Crystal record: GeSnPAs (I212121)

This crystal was modelled from BeSnPAs (I212121) by replacing Be by Ge.

How was it computed?
PBEsol: plane-wave DFT (our DFT code), gave the structure
HSE06: hybrid DFT (our DFT code), at the PBEsol geometry
TASK: meta-GGA DFT (VASP), at the PBEsol geometry

Computing times, on virtual CPUs of a shared Intel Xeon server
Method | k-points | One run
PBEsol (our DFT code) | 10×10×10 | 90 s on 6 CPUs
r2SCAN (VASP) | 10×10×10 | not given
TASK (VASP) | 10×10×10 | not given
HSE12s (our DFT code) | 6×6×6 | 2.8 min on 6 CPUs
HSE06 (our DFT code) | 10×10×10 | 5.8 min on 16 CPUs
One run is the wall time to compute the 8-atom cell from scratch, at fixed geometry with those k-points, plus any analysis of its bands, orbitals and charges, which differs between methods.

The cell's proportions changed by 69% as it relaxed. A machine-learned potential finds that this structure, once disturbed, distorts and gains at least 99 meV per atom. The formation energy's elemental references include orthorhombic P. HSE06 tends to make a metal's bands too wide and its moments too large, so a GGA is often nearer to measurement. TASK is a meta-GGA for band gaps, whose exchange depends strongly on the kinetic energy density, with LDA correlation. The density of states is a broadened average over interpolated bands, and can be 20% or more from the value at the Fermi level itself.

What does the calculation predict?
Property | Method and value
Formation energy (eV/atom) | PBEsol gives 0.135
Volume per atom (Å³) | PBEsol gives 22.93
Density of states at E_F (states/eV per atom) | PBEsol gives 0.31, HSE06 gives 0.19, TASK gives 0.19

It has no band gap in PBEsol. It has none in HSE06 either. The machine-learned potential PET-OMat-S has no result, as it relaxes the crystal to another structure.

What is known of its stability?
In PBEsol it is unstable against its elements.

Where are the atoms?
The crystal is orthorhombic (I212121). Its primitive cell in fractional coordinates:
a, b, c = 6.252, 6.252, 6.252 Å; α, β, γ = 114.13°, 115.83°, 98.95°
Ge 0.8816 0.1316 0.75
Ge 0.6184 0.3684 0.25
P 0.75 0.4485 0.6985
P 0.25 0.0515 0.8015
As 0.9625 0.25 0.2125
As 0.5375 0.75 0.2875
Sn 0.4002 0.6502 0.75
Sn 0.0998 0.8498 0.25